Crystal record: AlPN2 (C2/m)

This crystal was built from AlBN2 (C2/m; itself made from BN by substitution) by replacing B by P.

Method
Structure relaxed by rev-vdW-DF2 in the program VASP. Also run on that structure: the hybrid HSE06@PBE (GPAW), mBJ (VASP) and PBEsol (Quantum ESPRESSO).

Computing times, on virtual CPUs of a shared server
Method | k-points | One run
rev-vdW-DF2 (VASP) | 9×6×9 | not given
PBEsol (Quantum ESPRESSO) | 9×6×9 | 1.8 min on 4 CPUs
mBJ (VASP) | 9×6×9 | not given
HSE06@PBE (GPAW) | 5×3×5 | not given
One run is the wall time to compute the 8-atom cell from scratch, at fixed geometry with those k-points, plus any analysis of its bands, orbitals and charges, which differs between methods.

The formation energy's elemental references include orthorhombic P. In rev-vdW-DF2, the valence edge lies off the points of symmetry and was only roughly located, which at times puts the hole mass 10% or more off.

Structure
The crystal is monoclinic, C2/m (No. 12), with a = 13.816 Å, b = 2.896 Å, c = 5.190 Å, β = 106.9°. Its sites are P 4i (0.3361, 0, 0.312); N 4i (0.1190, 0, 0.496), 4i (0.3827, 0, 0.055); Al 4i (0.1502, 0, 0.166). Al has 3 N at 1.82 to 1.88 Å; P has 3 N at 1.64 to 1.76 Å.

Properties
Property | Method and value
Band gap (eV) | rev-vdW-DF2 gives 1.26, HSE06@PBE gives 2.24, mBJ gives 2.44, PBEsol gives 1.15
Formation energy (eV/atom) | rev-vdW-DF2 gives −0.632
Volume per atom (Å³) | rev-vdW-DF2 gives 12.42
Harmonic-mean electron mass (m_e) | rev-vdW-DF2 gives 0.586
Harmonic-mean hole mass (m_e) | rev-vdW-DF2 gives 0.95

In rev-vdW-DF2 the gap is indirect; the valence edge is mainly N p; the conduction edge is mainly P p and N p. Local-orbital LDA in the program CP2K disagrees on the formation energy, giving −0.828 eV/atom.

Stability
At 0 K, local-orbital LDA in the program CP2K finds it unstable against strain.